Relaxed structures: Ge7Si

One point defect at a time was put into Ge7Si: Ge vacancy (site 1 of 7); Ge vacancy (site 4 of 7); F interstitial. The perfect cell has 32 atoms. Its lattice was held, and the atoms relaxed.

A neutral Ge vacancy (site 1 of 7) in Ge7Si (P3m1), 32-atom cell, relaxed in PBE (GPAW):
{"group": "P3m1", "cell": {"a": 8.084, "c": 13.252}, "sites": [["Ge", "1a", 0, 0, 0.0937], ["Ge", "1a", 0, 0, 0.9057], ["Ge", "1b", "1/3", "2/3", 0.6512], ["Ge", "1b", "1/3", "2/3", 0.8417], ["Ge", "1c", "2/3", "1/3", 0.1598], ["Ge", "1c", "2/3", "1/3", 0.3499], ["Ge", "3d", 0.0031, 0.5016, 0.4095], ["Ge", "3d", 0.1546, 0.3092, 0.3547], ["Ge", "3d", 0.1659, 0.3319, 0.1628], ["Ge", "3d", 0.3275, 0.1637, 0.6458], ["Ge", "3d", 0.3306, 0.1653, 0.8393], ["Ge", "3d", 0.5002, 0.0004, 0.0956], ["Ge", "3d", 0.5002, 0.0005, 0.9053], ["Si", "1a", 0, 0, 0.5719], ["Si", "3d", 0.5004, 0.0008, 0.5923]]}

A neutral Ge vacancy (site 4 of 7) in Ge7Si (P3m1), 32-atom cell, relaxed in PBE (GPAW):
{"group": "P3m1", "cell": {"a": 8.084, "c": 13.252}, "sites": [["Ge", "1a", 0, 0, 0.1852], ["Ge", "1b", "1/3", "2/3", 0.092], ["Ge", "1b", "1/3", "2/3", 0.4095], ["Ge", "1b", "1/3", "2/3", 0.9039], ["Ge", "1c", "2/3", "1/3", 0.6491], ["Ge", "1c", "2/3", "1/3", 0.8451], ["Ge", "3d", 0.0012, 0.5006, 0.3443], ["Ge", "3d", 0.1659, 0.3318, 0.651], ["Ge", "3d", 0.1659, 0.3319, 0.8422], ["Ge", "3d", 0.3204, 0.1602, 0.4023], ["Ge", "3d", 0.3234, 0.1617, 0.0997], ["Ge", "3d", 0.3307, 0.1653, 0.9088], ["Ge", "3d", 0.5, 0, 0.1555], ["Si", "1b", "1/3", "2/3", 0.5933], ["Si", "3d", 0.331, 0.1655, 0.5881]]}

A neutral F interstitial in Ge7Si (P3m1), 32-atom cell, relaxed in PBE (GPAW):
{"group": "P3m1", "cell": {"a": 8.084, "c": 13.252}, "sites": [["F", "1a", 0, 0, 0.7498], ["Ge", "1a", 0, 0, 0.1572], ["Ge", "1a", 0, 0, 0.3464], ["Ge", "1b", "1/3", "2/3", 0.0922], ["Ge", "1b", "1/3", "2/3", 0.4106], ["Ge", "1b", "1/3", "2/3", 0.9058], ["Ge", "1c", "2/3", "1/3", 0.6519], ["Ge", "1c", "2/3", "1/3", 0.8422], ["Ge", "3d", 0.0003, 0.5001, 0.1577], ["Ge", "3d", 0.1661, 0.3323, 0.8402], ["Ge", "3d", 0.1669, 0.3338, 0.6523], ["Ge", "3d", 0.3326, 0.1663, 0.9051], ["Ge", "3d", 0.3341, 0.1671, 0.4117], ["Ge", "3d", 0.3342, 0.1671, 0.0923], ["Ge", "3d", 0.5, 0.0001, 0.3458], ["Si", "1b", "1/3", "2/3", 0.5924], ["Si", "3d", 0.3325, 0.1663, 0.5944]]}
